Relaxed structures: Ga5Al3Se5S3

A uniaxial stress strained Ga5Al3Se5S3 along [1-100]. Positive strain is tensile. Indices refer to the conventional cell of the ordered crystal (P3m1). The atoms and the rest of the lattice relaxed, so that the only stress is the imposed one.

Ga5Al3Se5S3 (P3m1), relaxed in HSE06+D3 (VASP):
{"group": "P3m1", "cell": {"a": 3.683, "c": 32.639}, "sites": [["Al", "1a", 0, 0, 0.4638], ["Al", "1b", "1/3", "2/3", 0.213], ["Al", "1b", "1/3", "2/3", 0.2918], ["Ga", "1a", 0, 0, 0.0337], ["Ga", "1a", 0, 0, 0.5402], ["Ga", "1a", 0, 0, 0.9586], ["Ga", "1c", "2/3", "1/3", 0.7113], ["Ga", "1c", "2/3", "1/3", 0.7864], ["S", "1a", 0, 0, 0.6801], ["S", "1b", "1/3", "2/3", 0.4339], ["S", "1c", "2/3", "1/3", 0.9274], ["Se", "1a", 0, 0, 0.1773], ["Se", "1a", 0, 0, 0.3276], ["Se", "1a", 0, 0, 0.8228], ["Se", "1b", "1/3", "2/3", 0.5768], ["Se", "1c", "2/3", "1/3", 0.0702]]}

Ga5Al3Se5S3 (P3m1), relaxed in rev-vdW-DF2 (VASP):
{"group": "P3m1", "cell": {"a": 3.709, "c": 31.908}, "sites": [["Al", "1a", 0, 0, 0.4628], ["Al", "1b", "1/3", "2/3", 0.2122], ["Al", "1b", "1/3", "2/3", 0.2931], ["Ga", "1a", 0, 0, 0.0345], ["Ga", "1a", 0, 0, 0.541], ["Ga", "1a", 0, 0, 0.9576], ["Ga", "1c", "2/3", "1/3", 0.7102], ["Ga", "1c", "2/3", "1/3", 0.7871], ["S", "1a", 0, 0, 0.6776], ["S", "1b", "1/3", "2/3", 0.4317], ["S", "1c", "2/3", "1/3", 0.9249], ["Se", "1a", 0, 0, 0.1748], ["Se", "1a", 0, 0, 0.3305], ["Se", "1a", 0, 0, 0.8252], ["Se", "1b", "1/3", "2/3", 0.5793], ["Se", "1c", "2/3", "1/3", 0.0726]]}

Ga5Al3Se5S3 (P3m1), -0.75% uniaxial strain along [1-100], relaxed in HSE06+D3 (VASP):
{"group": "Cm", "cell": {"a": 6.33, "b": 3.691, "c": 32.7, "beta": 90.02}, "sites": [["Al", "2a", 0.0034, 0, 0.4639], ["Al", "2a", 0.3345, 0, 0.2129], ["Al", "2a", 0.3346, 0, 0.2916], ["Ga", "2a", 0.0031, 0, 0.5402], ["Ga", "2a", 0.1634, 0.5, 0.7865], ["Ga", "2a", 0.1637, 0.5, 0.7115], ["Ga", "2a", 0.4984, 0.5, 0.9586], ["Ga", "2a", 0.499, 0.5, 0.0336], ["S", "2a", 0.1642, 0.5, 0.9274], ["S", "2a", 0.3375, 0, 0.4339], ["S", "2a", 0.4977, 0.5, 0.6802], ["Se", "2a", 0, 0, 0.1771], ["Se", "2a", 0.0002, 0, 0.3275], ["Se", "2a", 0.1646, 0.5, 0.0701], ["Se", "2a", 0.3376, 0, 0.5769], ["Se", "2a", 0.4979, 0.5, 0.823]]}

Ga5Al3Se5S3 (P3m1), -0.75% uniaxial strain along [1-100], relaxed in rev-vdW-DF2 (VASP):
{"group": "Cm", "cell": {"a": 6.376, "b": 3.716, "c": 31.957, "beta": 90.01}, "sites": [["Al", "2a", 0.0008, 0, 0.4628], ["Al", "2a", 0.334, 0, 0.293], ["Al", "2a", 0.3341, 0, 0.2122], ["Ga", "2a", 0.0003, 0, 0.5409], ["Ga", "2a", 0.1659, 0.5, 0.787], ["Ga", "2a", 0.1661, 0.5, 0.7103], ["Ga", "2a", 0.4992, 0.5, 0.9577], ["Ga", "2a", 0.4998, 0.5, 0.0344], ["S", "2a", 0.0001, 0, 0.6775], ["S", "2a", 0.1651, 0.5, 0.9249], ["S", "2a", 0.3349, 0, 0.4316], ["Se", "2a", 0.0003, 0, 0.8252], ["Se", "2a", 0.1654, 0.5, 0.0727], ["Se", "2a", 0.3347, 0, 0.5793], ["Se", "2a", 0.4996, 0.5, 0.3305], ["Se", "2a", 0.4997, 0.5, 0.1747]]}

Ga5Al3Se5S3 (P3m1), -0.75% uniaxial strain along [1-100], relaxed in r2SCAN+D3(BJ) (VASP):
{"group": "Cm", "cell": {"a": 6.328, "b": 3.688, "c": 31.97, "beta": 90.01}, "sites": [["Al", "2a", 0.0018, 0, 0.4631], ["Al", "2a", 0.3343, 0, 0.2927], ["Al", "2a", 0.3343, 0, 0.2122], ["Ga", "2a", 0.0016, 0, 0.5407], ["Ga", "2a", 0.1645, 0.5, 0.7871], ["Ga", "2a", 0.1647, 0.5, 0.711], ["Ga", "2a", 0.4992, 0.5, 0.9579], ["Ga", "2a", 0.4996, 0.5, 0.034], ["S", "2a", 0.165, 0.5, 0.9259], ["S", "2a", 0.336, 0, 0.4325], ["S", "2a", 0.4988, 0.5, 0.6789], ["Se", "2a", 0.1652, 0.5, 0.0714], ["Se", "2a", 0.336, 0, 0.5783], ["Se", "2a", 0.499, 0.5, 0.8244], ["Se", "2a", 0.4999, 0.5, 0.1756], ["Se", "2a", 0.4999, 0.5, 0.3294]]}

Ga5Al3Se5S3 (P3m1), +0.75% uniaxial strain along [1-100], relaxed in HSE06+D3 (VASP):
{"group": "Cm", "cell": {"a": 6.425, "b": 3.677, "c": 32.59, "beta": 90.03}, "sites": [["Al", "2a", 0.0011, 0, 0.4636], ["Al", "2a", 0.1673, 0.5, 0.2129], ["Al", "2a", 0.1675, 0.5, 0.2918], ["Ga", "2a", 0.0007, 0, 0.5402], ["Ga", "2a", 0.3318, 0, 0.7865], ["Ga", "2a", 0.3322, 0, 0.7113], ["Ga", "2a", 0.4996, 0.5, 0.9586], ["Ga", "2a", 0.5, 0.5, 0.0339], ["S", "2a", 0.1684, 0.5, 0.4338], ["S", "2a", 0.3322, 0, 0.9276], ["S", "2a", 0.4994, 0.5, 0.6802], ["Se", "2a", 0.1684, 0.5, 0.5767], ["Se", "2a", 0.3325, 0, 0.0702], ["Se", "2a", 0.4995, 0.5, 0.8228], ["Se", "2a", 0.4996, 0.5, 0.1773], ["Se", "2a", 0.4999, 0.5, 0.3275]]}

Ga5Al3Se5S3 (P3m1), +0.75% uniaxial strain along [1-100], relaxed in rev-vdW-DF2 (VASP):
{"group": "Cm", "cell": {"a": 6.472, "b": 3.703, "c": 31.858, "beta": 90.0}, "sites": [["Al", "2a", 0.0002, 0, 0.4627], ["Al", "2a", 0.1673, 0.5, 0.2931], ["Al", "2a", 0.1675, 0.5, 0.2121], ["Ga", "2a", 0.0001, 0, 0.0345], ["Ga", "2a", 0.3328, 0, 0.7872], ["Ga", "2a", 0.3329, 0, 0.7102], ["Ga", "2a", 0.4995, 0.5, 0.9575], ["Ga", "2a", 0.4999, 0.5, 0.5411], ["S", "2a", 0.0002, 0, 0.6776], ["S", "2a", 0.1677, 0.5, 0.4318], ["S", "2a", 0.3322, 0, 0.925], ["Se", "2a", 0.0004, 0, 0.8252], ["Se", "2a", 0.1676, 0.5, 0.5793], ["Se", "2a", 0.3324, 0, 0.0726], ["Se", "2a", 0.4996, 0.5, 0.3304], ["Se", "2a", 0.4998, 0.5, 0.1748]]}

Ga5Al3Se5S3 (P3m1), +0.75% uniaxial strain along [1-100], relaxed in r2SCAN+D3(BJ) (VASP):
{"group": "Cm", "cell": {"a": 6.424, "b": 3.674, "c": 31.88, "beta": 90.01}, "sites": [["Al", "2a", 0.0001, 0, 0.463], ["Al", "2a", 0.1681, 0.5, 0.2928], ["Al", "2a", 0.1683, 0.5, 0.2122], ["Ga", "2a", 0.0016, 0, 0.9578], ["Ga", "2a", 0.0025, 0, 0.0341], ["Ga", "2a", 0.3302, 0, 0.7108], ["Ga", "2a", 0.3302, 0, 0.7871], ["Ga", "2a", 0.4991, 0.5, 0.5408], ["S", "2a", 0.1676, 0.5, 0.4327], ["S", "2a", 0.3341, 0, 0.9259], ["S", "2a", 0.4976, 0.5, 0.679], ["Se", "2a", 0.0003, 0, 0.3293], ["Se", "2a", 0.0006, 0, 0.1757], ["Se", "2a", 0.1669, 0.5, 0.5782], ["Se", "2a", 0.3347, 0, 0.0713], ["Se", "2a", 0.498, 0.5, 0.8243]]}

Ga5Al3Se5S3 (P3m1), +1.5% uniaxial strain along [1-100], relaxed in HSE06+D3 (VASP):
{"group": "Cm", "cell": {"a": 6.473, "b": 3.672, "c": 32.556, "beta": 90.03}, "sites": [["Al", "2a", 0.0049, 0, 0.4638], ["Al", "2a", 0.1687, 0.5, 0.2128], ["Al", "2a", 0.1689, 0.5, 0.2918], ["Ga", "2a", 0.0046, 0, 0.5405], ["Ga", "2a", 0.3312, 0, 0.7865], ["Ga", "2a", 0.3318, 0, 0.7112], ["Ga", "2a", 0.4945, 0.5, 0.9584], ["Ga", "2a", 0.4956, 0.5, 0.0338], ["S", "2a", 0.1729, 0.5, 0.4342], ["S", "2a", 0.3265, 0, 0.9275], ["S", "2a", 0.4996, 0.5, 0.6803], ["Se", "2a", 0.0001, 0, 0.1773], ["Se", "2a", 0.0005, 0, 0.3274], ["Se", "2a", 0.1732, 0.5, 0.5769], ["Se", "2a", 0.3272, 0, 0.07], ["Se", "2a", 0.4998, 0.5, 0.8227]]}

Ga5Al3Se5S3 (P3m1), +1.5% uniaxial strain along [1-100], relaxed in rev-vdW-DF2 (VASP):
{"group": "Cm", "cell": {"a": 6.52, "b": 3.697, "c": 31.809, "beta": 90.02}, "sites": [["Al", "2a", 0.0014, 0, 0.4627], ["Al", "2a", 0.1679, 0.5, 0.2932], ["Al", "2a", 0.1681, 0.5, 0.212], ["Ga", "2a", 0.0005, 0, 0.5412], ["Ga", "2a", 0.3322, 0, 0.7872], ["Ga", "2a", 0.3327, 0, 0.7101], ["Ga", "2a", 0.4982, 0.5, 0.9574], ["Ga", "2a", 0.4992, 0.5, 0.0346], ["S", "2a", 0.0005, 0, 0.6776], ["S", "2a", 0.1695, 0.5, 0.4319], ["S", "2a", 0.3302, 0, 0.925], ["Se", "2a", 0.0009, 0, 0.8251], ["Se", "2a", 0.1692, 0.5, 0.5793], ["Se", "2a", 0.3307, 0, 0.0725], ["Se", "2a", 0.4993, 0.5, 0.3304], ["Se", "2a", 0.4995, 0.5, 0.1748]]}

Ga5Al3Se5S3 (P3m1), +1.5% uniaxial strain along [1-100], relaxed in r2SCAN+D3(BJ) (VASP):
{"group": "Cm", "cell": {"a": 6.472, "b": 3.668, "c": 31.842, "beta": 90.05}, "sites": [["Al", "2a", 0.0027, 0, 0.4627], ["Al", "2a", 0.168, 0.5, 0.2122], ["Al", "2a", 0.1681, 0.5, 0.293], ["Ga", "2a", 0.0001, 0, 0.0342], ["Ga", "2a", 0.0017, 0, 0.5406], ["Ga", "2a", 0.3306, 0, 0.7872], ["Ga", "2a", 0.3312, 0, 0.7108], ["Ga", "2a", 0.4978, 0.5, 0.9579], ["S", "2a", 0.1708, 0.5, 0.4325], ["S", "2a", 0.3296, 0, 0.9261], ["S", "2a", 0.4991, 0.5, 0.6791], ["Se", "2a", 0.1705, 0.5, 0.5779], ["Se", "2a", 0.3315, 0, 0.0713], ["Se", "2a", 0.4992, 0.5, 0.1759], ["Se", "2a", 0.4994, 0.5, 0.8243], ["Se", "2a", 0.4997, 0.5, 0.3293]]}

Ga5Al3Se5S3 (P3m1), +1.5% uniaxial strain along [1-100], other dimensions held, relaxed in HSE06+D3 (VASP):
{"group": "Cm", "cell": {"a": 6.473, "b": 3.682, "c": 32.629, "beta": 90.0}, "sites": [["Al", "2a", 0.0005, 0, 0.5363], ["Al", "2a", 0.1683, 0.5, 0.7081], ["Al", "2a", 0.1685, 0.5, 0.787], ["Ga", "2a", 0.0003, 0, 0.9663], ["Ga", "2a", 0.3312, 0, 0.2135], ["Ga", "2a", 0.3325, 0, 0.2888], ["Ga", "2a", 0.4993, 0.5, 0.0415], ["Ga", "2a", 0.4997, 0.5, 0.4598], ["S", "2a", 0.0001, 0, 0.3196], ["S", "2a", 0.1683, 0.5, 0.5658], ["S", "2a", 0.3316, 0, 0.0723], ["Se", "2a", 0, 0, 0.6727], ["Se", "2a", 0.0003, 0, 0.8223], ["Se", "2a", 0.1679, 0.5, 0.4235], ["Se", "2a", 0.3321, 0, 0.9302], ["Se", "2a", 0.4995, 0.5, 0.1775]]}

Ga5Al3Se5S3 (P3m1), +1.5% uniaxial strain along [1-100], other dimensions held, relaxed in rev-vdW-DF2 (VASP):
{"group": "Cm", "cell": {"a": 6.52, "b": 3.709, "c": 31.907, "beta": 90.0}, "sites": [["Al", "2a", 0.0001, 0, 0.5372], ["Al", "2a", 0.1675, 0.5, 0.7069], ["Al", "2a", 0.1679, 0.5, 0.7878], ["Ga", "2a", 0.0001, 0, 0.9655], ["Ga", "2a", 0.3325, 0, 0.2129], ["Ga", "2a", 0.3328, 0, 0.2898], ["Ga", "2a", 0.4994, 0.5, 0.0425], ["Ga", "2a", 0.4999, 0.5, 0.459], ["S", "2a", 0.0004, 0, 0.3221], ["S", "2a", 0.168, 0.5, 0.5679], ["S", "2a", 0.3317, 0, 0.0748], ["Se", "2a", 0.0008, 0, 0.1752], ["Se", "2a", 0.1682, 0.5, 0.421], ["Se", "2a", 0.3318, 0, 0.9277], ["Se", "2a", 0.4992, 0.5, 0.6699], ["Se", "2a", 0.4997, 0.5, 0.8249]]}

Ga5Al3Se5S3 (P3m1), +1.5% uniaxial strain along [1-100], other dimensions held, relaxed in r2SCAN+D3(BJ) (VASP):
{"group": "Cm", "cell": {"a": 6.472, "b": 3.681, "c": 31.919, "beta": 90.0}, "sites": [["Al", "2a", 0, 0, 0.5369], ["Al", "2a", 0.1678, 0.5, 0.7071], ["Al", "2a", 0.1681, 0.5, 0.7877], ["Ga", "2a", 0.0011, 0, 0.0424], ["Ga", "2a", 0.0016, 0, 0.9661], ["Ga", "2a", 0.331, 0, 0.2892], ["Ga", "2a", 0.3313, 0, 0.2129], ["Ga", "2a", 0.4993, 0.5, 0.4591], ["S", "2a", 0.168, 0.5, 0.5669], ["S", "2a", 0.3332, 0, 0.074], ["S", "2a", 0.4988, 0.5, 0.3208], ["Se", "2a", 0.1676, 0.5, 0.4219], ["Se", "2a", 0.3333, 0, 0.9292], ["Se", "2a", 0.4995, 0.5, 0.176], ["Se", "2a", 0.4995, 0.5, 0.6709], ["Se", "2a", 0.4999, 0.5, 0.8239]]}
